Crystal record: Pb3V2O7 (I4/mmm)

Pb3V2O7 was built from Sr3Zr2O7 (I4/mmm) by replacing Sr by Pb, then replacing Zr by V.

We optimised the atoms and lattice with plane-wave r2SCAN in our DFT code, keeping the symmetry. For comparison we relaxed it with PBEsol (our DFT code) and the machine-learned potential MACE-MPA-0.

Computing times, on virtual CPUs of a shared Intel Xeon (Granite Rapids) server
Method | k-points | One run
r2SCAN (our DFT code) | 8×8×8 | 2.4 min on 1 CPU
r2SCAN (VASP) | 8×8×8 | not given
PBEsol (our DFT code) | 8×8×8 | 73 s on 1 CPU
LAK (VASP) | 8×8×8 | not given
HSE03 (our DFT code) | 4×4×4 | 4.2 min on 2 CPUs
MACE-MPA-0 | n/a | under 1 s on 1 CPU
One run is the wall time to compute the 12-atom cell from scratch, at fixed geometry with those k-points, plus any analysis of its bands, orbitals and charges, which differs between methods.

A machine-learned potential finds that this structure, once disturbed, distorts and gains at least 13 meV per atom. The density of states is a broadened average over interpolated bands, and can be 20% or more from the value at the Fermi level itself.

data_Pb3V2O7
_symmetry_space_group_name_H-M 'I4/mmm'
_symmetry_Int_Tables_number 139
_cell_length_a 3.828
_cell_length_b 3.828
_cell_length_c 20.765
_cell_angle_alpha 90
_cell_angle_beta 90
_cell_angle_gamma 90
loop_
_atom_site_label
_atom_site_fract_x
_atom_site_fract_y
_atom_site_fract_z
O1 0 0.5 0.0943
O2 0 0 0.1889
O3 0 0 0
Pb1 0 0 0.5
Pb2 0 0 0.313
V1 0 0 0.0936

Method | Formation energy (eV/atom) | Volume per atom (Å³) | Density of states within 0.4 eV of E_F (states/eV per atom) | Highest phonon at Γ (cm⁻¹)
r2SCAN | −1.886 | 12.68 | 0.35 | n/a
PBEsol | −1.780 | 12.48 | 0.34 | 534
MACE-MPA-0 | n/a | 13.64 | n/a | 498

It has no band gap in r2SCAN, and the states at the Fermi level are mainly V d.

At 0 K, PBEsol finds it unstable, with imaginary vibration at the zone centre (down to 26i cm⁻¹).